Computed properties of SrTiIrGa (F-43m)

SrTiIrGa was modelled from MgTiIrGa (F-43m) by replacing Mg by Sr.

Method
Quantum ESPRESSO relaxed the cell in PBEsol, with GBRV 1.5 ultrasoft PBEsol pseudopotentials, cutoffs of 50 Ry for the orbitals and 400 Ry for the density, and Gaussian smearing of 0.02 eV. That geometry also served for the hybrid HSE06 (VASP). A copy was also relaxed with the machine-learned potential SevenNet-l3i5 and r2SCAN (VASP).

Computing times, on virtual CPUs of a shared Intel Xeon server
Method | k-points | One run
PBEsol (Quantum ESPRESSO) | 9×9×9 | 2.5 min on 1 CPU
r2SCAN (VASP) | 9×9×9 | not given
TM (VASP) | 9×9×9 | not given
HSE06 (VASP) | 5×5×5 | not given
HSE03 (VASP) | 5×5×5 | not given
RPA@r2SCAN (VASP) | n/a | not given
SevenNet-l3i5 | n/a | under 1 s on 1 CPU
PBEsol+DMFT (w2dynamics) | 16×16×16 | not given
One run is the wall time to compute the 4-atom cell from scratch, at fixed geometry with those k-points, plus any analysis of its bands, orbitals and charges, which differs between methods. The RPA's time for a cell covers about twenty starts of its program, on the primitive cell and several k-meshes, which count as one run. DMFT's k-points and times are for primitive cells, which can have fewer atoms, and one run covers its bands and all the iterations of its loop.

A machine-learned potential finds that this structure, once disturbed, distorts and gains at least 422 meV per atom. Spin-orbit coupling is left out of the properties listed below, though the crystal holds Ir.

Properties
Property | Method and value
Band gap (eV) | PBEsol gives 0.39, HSE06 gives 0.99, r2SCAN gives 0.61
Formation energy (eV/atom) | PBEsol gives −0.138, SevenNet-l3i5 gives −0.087, r2SCAN gives −0.182
Volume per atom (Å³) | PBEsol gives 17.52, SevenNet-l3i5 gives 17.76, r2SCAN gives 18.06
Bulk modulus (GPa) | SevenNet-l3i5 gives 120, r2SCAN gives 115
Harmonic-mean electron mass (m_e) | r2SCAN gives 0.941
Harmonic-mean hole mass (m_e) | r2SCAN gives 0.48
Shear modulus (GPa) | SevenNet-l3i5 gives 32, r2SCAN gives 8

In PBEsol the gap is indirect; the conduction edge is mainly Ti d. Dynamical mean-field theory (PBEsol+DMFT in w2dynamics; U = 3.7 eV and J = 0.57 eV on Ti d) describes the paramagnet at 600 K. Such results depend on U and J, and a gap is typically 0.6 eV off. The paramagnet is an insulator, whose states are 48% Ti d just below the gap and 71% just above. It has a gap of about 0.4 eV and no large unscreened d moment.

Stability
At 0 K, PBEsol finds no imaginary vibration at the zone centre. The RPA's numerical error is about 5 meV per atom in a crystal with a clear gap and 15 in one without, or at times three times that, so it doesn't resolve smaller differences. In RPA@r2SCAN (VASP), at the PBEsol geometry and so with some strain energy, this crystal's formation energy from the elements is −0.142 eV/atom.

Structure
Cubic, F-43m (No. 216), with a = 6.545 Å
Sr 4a (0, 0, 0)
Ti 4c (1/4, 1/4, 1/4)
Ga 4d (1/4, 1/4, 3/4)
Ir 4b (0, 0, 1/2)